Relaxed structures: Mg3La4Ag

In Mg3La4Ag, one Ag atom in 4 was replaced by Pd, In or Hg. All runs used one cell of 32 atoms, in which the atoms and the lattice relaxed.

Mg3La4Ag (P4/mmm), relaxed in HSEsol:
{"group": "P4/mmm", "cell": {"a": 3.922, "c": 15.399}, "sites": [["Ag", "1d", 0.5, 0.5, 0.5], ["La", "2g", 0, 0, 0.1297], ["La", "2g", 0, 0, 0.3826], ["Mg", "1c", 0.5, 0.5, 0], ["Mg", "2h", 0.5, 0.5, 0.2528]]}

Mg3La4Ag (P4/mmm), relaxed in HSE06:
{"group": "P4/mmm", "cell": {"a": 3.964, "c": 15.6}, "sites": [["Ag", "1d", 0.5, 0.5, 0.5], ["La", "2g", 0, 0, 0.1293], ["La", "2g", 0, 0, 0.381], ["Mg", "1c", 0.5, 0.5, 0], ["Mg", "2h", 0.5, 0.5, 0.2519]]}

Pd substituting for Ag in Mg3La4Ag (P4/mmm), 1 in 4, relaxed in r2SCAN:
{"group": "I4/mmm", "cell": {"a": 7.873, "c": 31.196}, "sites": [["Ag", "2a", 0, 0, 0], ["Ag", "4c", 0, 0.5, 0], ["La", "16m", 0.2425, 0.2425, 0.4434], ["La", "16m", 0.2454, 0.2454, 0.1851], ["Mg", "4d", 0, 0.5, 0.25], ["Mg", "4e", 0, 0, 0.1191], ["Mg", "4e", 0, 0, 0.253], ["Mg", "4e", 0, 0, 0.3742], ["Mg", "8g", 0, 0.5, 0.1223], ["Pd", "2b", 0, 0, 0.5]]}

Pd substituting for Ag in Mg3La4Ag (P4/mmm), 1 in 4, relaxed in PBEsol:
{"group": "I4/mmm", "cell": {"a": 7.761, "c": 30.485}, "sites": [["Ag", "2a", 0, 0, 0], ["Ag", "4c", 0, 0.5, 0], ["La", "16m", 0.2429, 0.2429, 0.444], ["La", "16m", 0.2463, 0.2463, 0.1854], ["Mg", "4d", 0, 0.5, 0.25], ["Mg", "4e", 0, 0, 0.1191], ["Mg", "4e", 0, 0, 0.2524], ["Mg", "4e", 0, 0, 0.375], ["Mg", "8g", 0, 0.5, 0.122], ["Pd", "2b", 0, 0, 0.5]]}

Pd substituting for Ag in Mg3La4Ag (P4/mmm), 1 in 4, relaxed in HSE06:
{"group": "I4/mmm", "cell": {"a": 7.888, "c": 31.215}, "sites": [["Ag", "2a", 0, 0, 0], ["Ag", "4c", 0, 0.5, 0], ["La", "16m", 0.2429, 0.2429, 0.442], ["La", "16m", 0.2466, 0.2466, 0.185], ["Mg", "4d", 0, 0.5, 0.25], ["Mg", "4e", 0, 0, 0.1205], ["Mg", "4e", 0, 0, 0.2522], ["Mg", "4e", 0, 0, 0.3739], ["Mg", "8g", 0, 0.5, 0.1232], ["Pd", "2b", 0, 0, 0.5]]}

In substituting for Ag in Mg3La4Ag (P4/mmm), 1 in 4, relaxed in r2SCAN:
{"group": "I4/mmm", "cell": {"a": 7.956, "c": 31.093}, "sites": [["Ag", "2b", 0, 0, 0.5], ["Ag", "4c", 0, 0.5, 0], ["In", "2a", 0, 0, 0], ["La", "16m", 0.2447, 0.2447, 0.4416], ["La", "16m", 0.2455, 0.2455, 0.1856], ["Mg", "4d", 0, 0.5, 0.25], ["Mg", "4e", 0, 0, 0.1202], ["Mg", "4e", 0, 0, 0.2527], ["Mg", "4e", 0, 0, 0.3735], ["Mg", "8g", 0, 0.5, 0.1236]]}

In substituting for Ag in Mg3La4Ag (P4/mmm), 1 in 4, relaxed in PBEsol:
{"group": "I4/mmm", "cell": {"a": 7.853, "c": 30.264}, "sites": [["Ag", "2a", 0, 0, 0], ["Ag", "4c", 0, 0.5, 0], ["In", "2b", 0, 0, 0.5], ["La", "16m", 0.245, 0.245, 0.0574], ["La", "16m", 0.2464, 0.2464, 0.314], ["Mg", "4d", 0, 0.5, 0.25], ["Mg", "4e", 0, 0, 0.126], ["Mg", "4e", 0, 0, 0.2478], ["Mg", "4e", 0, 0, 0.3798], ["Mg", "8g", 0, 0.5, 0.1232]]}

In substituting for Ag in Mg3La4Ag (P4/mmm), 1 in 4, relaxed in HSE06:
{"group": "I4/mmm", "cell": {"a": 7.954, "c": 31.27}, "sites": [["Ag", "2b", 0, 0, 0.5], ["Ag", "4c", 0, 0.5, 0], ["In", "2a", 0, 0, 0], ["La", "16m", 0.2465, 0.2465, 0.4403], ["La", "16m", 0.247, 0.247, 0.1852], ["Mg", "4d", 0, 0.5, 0.25], ["Mg", "4e", 0, 0, 0.1219], ["Mg", "4e", 0, 0, 0.2515], ["Mg", "4e", 0, 0, 0.374], ["Mg", "8g", 0, 0.5, 0.1242]]}

Hg substituting for Ag in Mg3La4Ag (P4/mmm), 1 in 4, relaxed in r2SCAN:
{"group": "I4/mmm", "cell": {"a": 7.92, "c": 31.213}, "sites": [["Ag", "2a", 0, 0, 0], ["Ag", "4c", 0, 0.5, 0], ["Hg", "2b", 0, 0, 0.5], ["La", "16m", 0.2477, 0.2477, 0.0584], ["La", "16m", 0.2483, 0.2483, 0.3146], ["Mg", "4d", 0, 0.5, 0.25], ["Mg", "4e", 0, 0, 0.1245], ["Mg", "4e", 0, 0, 0.2491], ["Mg", "4e", 0, 0, 0.3774], ["Mg", "8g", 0, 0.5, 0.1235]]}

Hg substituting for Ag in Mg3La4Ag (P4/mmm), 1 in 4, relaxed in PBEsol:
{"group": "I4/mmm", "cell": {"a": 7.818, "c": 30.402}, "sites": [["Ag", "2a", 0, 0, 0], ["Ag", "4c", 0, 0.5, 0], ["Hg", "2b", 0, 0, 0.5], ["La", "16m", 0.2473, 0.2473, 0.0577], ["La", "16m", 0.2485, 0.2485, 0.3142], ["Mg", "4d", 0, 0.5, 0.25], ["Mg", "4e", 0, 0, 0.1245], ["Mg", "4e", 0, 0, 0.2491], ["Mg", "4e", 0, 0, 0.3778], ["Mg", "8g", 0, 0.5, 0.1232]]}

Hg substituting for Ag in Mg3La4Ag (P4/mmm), 1 in 4, relaxed in HSEsol:
{"group": "I4/mmm", "cell": {"a": 7.857, "c": 30.849}, "sites": [["Ag", "2a", 0, 0, 0], ["Ag", "4c", 0, 0.5, 0], ["Hg", "2b", 0, 0, 0.5], ["La", "16m", 0.2482, 0.2482, 0.059], ["La", "16m", 0.2484, 0.2484, 0.3149], ["Mg", "4d", 0, 0.5, 0.25], ["Mg", "4e", 0, 0, 0.1247], ["Mg", "4e", 0, 0, 0.2493], ["Mg", "4e", 0, 0, 0.377], ["Mg", "8g", 0, 0.5, 0.1238]]}

Hg substituting for Ag in Mg3La4Ag (P4/mmm), 1 in 4, relaxed in HSE06:
{"group": "I4/mmm", "cell": {"a": 7.931, "c": 31.299}, "sites": [["Ag", "2a", 0, 0, 0], ["Ag", "4c", 0, 0.5, 0], ["Hg", "2b", 0, 0, 0.5], ["La", "16m", 0.2488, 0.2488, 0.0597], ["La", "16m", 0.2489, 0.2489, 0.3147], ["Mg", "4d", 0, 0.5, 0.25], ["Mg", "4e", 0, 0, 0.1248], ["Mg", "4e", 0, 0, 0.2496], ["Mg", "4e", 0, 0, 0.3761], ["Mg", "8g", 0, 0.5, 0.1242]]}
